Relaxed structures: Ba2CaAu

In Ba2CaAu, one Ba atom in 16 (9-fold site) was replaced by Sr, Zr or La. All runs used one cell of 32 atoms, in which the atoms and the lattice relaxed.

Ba2CaAu (P4mm), relaxed in r2SCAN:
{"group": "P4mm", "cell": {"a": 3.935, "c": 10.73}, "sites": [["Au", "1b", 0.5, 0.5, 0.1983], ["Ba", "1a", 0, 0, 0.0074], ["Ba", "1b", 0.5, 0.5, 0.6471], ["Ca", "1a", 0, 0, 0.3379]]}

Ba2CaAu (P4mm), relaxed in PBEsol:
{"group": "P4mm", "cell": {"a": 3.881, "c": 10.21}, "sites": [["Au", "1b", 0.5, 0.5, 0.1972], ["Ba", "1a", 0, 0, 0.0016], ["Ba", "1b", 0.5, 0.5, 0.6495], ["Ca", "1a", 0, 0, 0.3424]]}

Sr substituting for Ba (9-fold site) in Ba2CaAu (P4mm), 1 in 16, relaxed in r2SCAN:
{"group": "I4mm", "cell": {"a": 11.102, "c": 21.409}, "sites": [["Au", "8d", 0, 0.2469, 0.9022], ["Au", "8d", 0, 0.2498, 0.4011], ["Ba", "2a", 0, 0, 0.4964], ["Ba", "4b", 0, 0.5, 0.4962], ["Ba", "8c", 0.2492, 0.2492, 0.9969], ["Ba", "8d", 0, 0.248, 0.1744], ["Ba", "8d", 0, 0.2505, 0.6769], ["Ca", "2a", 0, 0, 0.3305], ["Ca", "2a", 0, 0, 0.8311], ["Ca", "4b", 0, 0.5, 0.3311], ["Ca", "8c", 0.2499, 0.2499, 0.8311], ["Sr", "2a", 0, 0, 0.9941]]}

Sr substituting for Ba (9-fold site) in Ba2CaAu (P4mm), 1 in 16, relaxed in PBEsol:
{"group": "I4mm", "cell": {"a": 10.951, "c": 20.389}, "sites": [["Au", "8d", 0, 0.2477, 0.9023], ["Au", "8d", 0, 0.2497, 0.4019], ["Ba", "2a", 0, 0, 0.4997], ["Ba", "4b", 0, 0.5, 0.4993], ["Ba", "8c", 0.2493, 0.2493, 0.9997], ["Ba", "8d", 0, 0.2481, 0.1736], ["Ba", "8d", 0, 0.2506, 0.6756], ["Ca", "2a", 0, 0, 0.3286], ["Ca", "2a", 0, 0, 0.8284], ["Ca", "4b", 0, 0.5, 0.3289], ["Ca", "8c", 0.2498, 0.2498, 0.3288], ["Sr", "2a", 0, 0, 0.9967]]}

Zr substituting for Ba (9-fold site) in Ba2CaAu (P4mm), 1 in 16, relaxed in r2SCAN:
{"group": "I4mm", "cell": {"a": 10.997, "c": 21.352}, "sites": [["Au", "8d", 0, 0.2239, 0.9082], ["Au", "8d", 0, 0.2497, 0.4011], ["Ba", "2a", 0, 0, 0.4967], ["Ba", "4b", 0, 0.5, 0.4953], ["Ba", "8c", 0.2421, 0.2421, 0.0008], ["Ba", "8d", 0, 0.2419, 0.1691], ["Ba", "8d", 0, 0.2558, 0.678], ["Ca", "2a", 0, 0, 0.3272], ["Ca", "2a", 0, 0, 0.8229], ["Ca", "4b", 0, 0.5, 0.3319], ["Ca", "8c", 0.2493, 0.2493, 0.8329], ["Zr", "2a", 0, 0, 0.9754]]}

Zr substituting for Ba (9-fold site) in Ba2CaAu (P4mm), 1 in 16, relaxed in PBEsol:
{"group": "I4mm", "cell": {"a": 10.85, "c": 20.317}, "sites": [["Au", "8d", 0, 0.2236, 0.9097], ["Au", "8d", 0, 0.249, 0.4021], ["Ba", "2a", 0, 0, 0.4998], ["Ba", "4b", 0, 0.5, 0.4979], ["Ba", "8c", 0.245, 0.245, 0.0029], ["Ba", "8d", 0, 0.2405, 0.1671], ["Ba", "8d", 0, 0.2572, 0.6761], ["Ca", "2a", 0, 0, 0.3258], ["Ca", "2a", 0, 0, 0.8208], ["Ca", "4b", 0, 0.5, 0.3302], ["Ca", "8c", 0.2496, 0.2496, 0.8304], ["Zr", "2a", 0, 0, 0.9813]]}

La substituting for Ba (9-fold site) in Ba2CaAu (P4mm), 1 in 16, relaxed in r2SCAN:
{"group": "I4mm", "cell": {"a": 11.073, "c": 21.4}, "sites": [["Au", "8d", 0, 0.2386, 0.9045], ["Au", "8d", 0, 0.2501, 0.401], ["Ba", "2a", 0, 0, 0.4967], ["Ba", "4b", 0, 0.5, 0.4961], ["Ba", "8c", 0.2477, 0.2477, 0.9986], ["Ba", "8d", 0, 0.2456, 0.1722], ["Ba", "8d", 0, 0.2528, 0.6776], ["Ca", "2a", 0, 0, 0.3293], ["Ca", "2a", 0, 0, 0.8267], ["Ca", "4b", 0, 0.5, 0.3317], ["Ca", "8c", 0.2499, 0.2499, 0.832], ["La", "2a", 0, 0, 0.9858]]}

La substituting for Ba (9-fold site) in Ba2CaAu (P4mm), 1 in 16, relaxed in PBEsol:
{"group": "I4mm", "cell": {"a": 10.925, "c": 20.339}, "sites": [["Au", "8d", 0, 0.2385, 0.9053], ["Au", "8d", 0, 0.2496, 0.4017], ["Ba", "2a", 0, 0, 0.4998], ["Ba", "4b", 0, 0.5, 0.499], ["Ba", "8c", 0.2486, 0.2486, 0.0012], ["Ba", "8d", 0, 0.245, 0.1709], ["Ba", "8d", 0, 0.2536, 0.6759], ["Ca", "2a", 0, 0, 0.3275], ["Ca", "2a", 0, 0, 0.824], ["Ca", "4b", 0, 0.5, 0.3297], ["Ca", "8c", 0.2499, 0.2499, 0.3296], ["La", "2a", 0, 0, 0.9898]]}
